Relaxed structures: Nb2CN

One point defect at a time was put into Nb2CN: C vacancy (site 2 of 2); N vacancy (site 1 of 2). The perfect cell has 48 atoms. Its lattice was held, and the atoms relaxed.

A neutral C vacancy (site 2 of 2) in Nb2CN (P-6m2), 48-atom cell, relaxed in r2SCAN:
{"group": "P-6m2", "cell": {"a": 6.009, "c": 17.193}, "sites": [["C", "2h", "1/3", "2/3", 0.3323], ["C", "3k", 0.3338, 0.1669, 0.5], ["C", "6n", 0.3367, 0.1683, 0.3308], ["N", "1c", "1/3", "2/3", 0], ["N", "2h", "1/3", "2/3", 0.1636], ["N", "3j", 0.3334, 0.1667, 0], ["N", "6n", 0.3326, 0.1663, 0.1637], ["Nb", "2g", 0, 0, 0.083], ["Nb", "2g", 0, 0, 0.2498], ["Nb", "2g", 0, 0, 0.4167], ["Nb", "6n", 0, 0.5, 0.083], ["Nb", "6n", 0.0016, 0.5008, 0.2501], ["Nb", "6n", 0.5046, 0.0091, 0.4145]]}

A neutral C vacancy (site 2 of 2) in Nb2CN (P-6m2), 48-atom cell, relaxed in PBEsol:
{"group": "P-6m2", "cell": {"a": 5.963, "c": 17.104}, "sites": [["C", "2h", "1/3", "2/3", 0.332], ["C", "3k", 0.3352, 0.1676, 0.5], ["C", "6n", 0.3368, 0.1684, 0.3308], ["N", "1c", "1/3", "2/3", 0], ["N", "2h", "1/3", "2/3", 0.1636], ["N", "3j", 0.3335, 0.1667, 0], ["N", "6n", 0.3327, 0.1663, 0.1637], ["Nb", "2g", 0, 0, 0.0829], ["Nb", "2g", 0, 0, 0.2494], ["Nb", "2g", 0, 0, 0.4165], ["Nb", "6n", 0, 0.5, 0.0829], ["Nb", "6n", 0.0012, 0.5006, 0.2497], ["Nb", "6n", 0.5036, 0.0072, 0.4147]]}

A neutral N vacancy (site 1 of 2) in Nb2CN (P-6m2), 48-atom cell, relaxed in r2SCAN:
{"group": "P3m1", "cell": {"a": 6.009, "c": 17.193}, "sites": [["C", "1b", "1/3", "2/3", 0.3306], ["C", "1b", "1/3", "2/3", 0.5001], ["C", "1b", "1/3", "2/3", 0.6715], ["C", "3d", 0.333, 0.1665, 0.5], ["C", "3d", 0.3334, 0.1667, 0.3305], ["C", "3d", 0.3354, 0.1677, 0.6692], ["N", "1b", "1/3", "2/3", 0.1637], ["N", "1b", "1/3", "2/3", 0.999], ["N", "3d", 0.3335, 0.1667, 0.1636], ["N", "3d", 0.3344, 0.1672, 0.0001], ["N", "3d", 0.3354, 0.1677, 0.8365], ["Nb", "1a", 0, 0, 0.0837], ["Nb", "1a", 0, 0, 0.2507], ["Nb", "1a", 0, 0, 0.4161], ["Nb", "1a", 0, 0, 0.5824], ["Nb", "1a", 0, 0, 0.7499], ["Nb", "1a", 0, 0, 0.9167], ["Nb", "3d", 0.0002, 0.5001, 0.2508], ["Nb", "3d", 0.0006, 0.5003, 0.0833], ["Nb", "3d", 0.0011, 0.5006, 0.5834], ["Nb", "3d", 0.5001, 0.0002, 0.4166], ["Nb", "3d", 0.5023, 0.0046, 0.9177], ["Nb", "3d", 0.5024, 0.0048, 0.748]]}

A neutral N vacancy (site 1 of 2) in Nb2CN (P-6m2), 48-atom cell, relaxed in PBEsol:
{"group": "P3m1", "cell": {"a": 5.963, "c": 17.104}, "sites": [["C", "1b", "1/3", "2/3", 0.3305], ["C", "1b", "1/3", "2/3", 0.5002], ["C", "1b", "1/3", "2/3", 0.6713], ["C", "3d", 0.333, 0.1665, 0.5], ["C", "3d", 0.3335, 0.1667, 0.3305], ["C", "3d", 0.3355, 0.1677, 0.6693], ["N", "1b", "1/3", "2/3", 0.1636], ["N", "1b", "1/3", "2/3", 0.9988], ["N", "3d", 0.3336, 0.1668, 0.1635], ["N", "3d", 0.3346, 0.1673, 0.0001], ["N", "3d", 0.3352, 0.1676, 0.8365], ["Nb", "1a", 0, 0, 0.0836], ["Nb", "1a", 0, 0, 0.2502], ["Nb", "1a", 0, 0, 0.416], ["Nb", "1a", 0, 0, 0.5827], ["Nb", "1a", 0, 0, 0.7505], ["Nb", "1a", 0, 0, 0.9169], ["Nb", "3d", 0.0001, 0.5001, 0.2502], ["Nb", "3d", 0.0006, 0.5003, 0.0831], ["Nb", "3d", 0.0008, 0.5004, 0.5836], ["Nb", "3d", 0.5, 0.0001, 0.4165], ["Nb", "3d", 0.502, 0.004, 0.9176], ["Nb", "3d", 0.5021, 0.0042, 0.7487]]}
